Relaxed structures: Ta4NbVC2N4

In Ta4NbVC2N4, every V atom was replaced by Ti, Mo or Hf. Each began in the structure of Ta4NbVC2N4, and the atoms and the lattice relaxed within its symmetry.

Ta4HfNbC2N4 (P3m1), held on the lattice of Ta4NbVC2N4, relaxed in PBE (VASP):
{"group": "P3m1", "cell": {"a": 2.962, "c": 17.064}, "sites": [["C", "1a", 0, 0, 0.1625], ["C", "1a", 0, 0, 0.6671], ["Hf", "1b", "1/3", "2/3", 0.2492], ["N", "1a", 0, 0, 0.3384], ["N", "1a", 0, 0, 0.4998], ["N", "1a", 0, 0, 0.8349], ["N", "1a", 0, 0, 0.9967], ["Nb", "1b", "1/3", "2/3", 0.7492], ["Ta", "1b", "1/3", "2/3", 0.0831], ["Ta", "1b", "1/3", "2/3", 0.418], ["Ta", "1b", "1/3", "2/3", 0.5852], ["Ta", "1b", "1/3", "2/3", 0.9157]]}
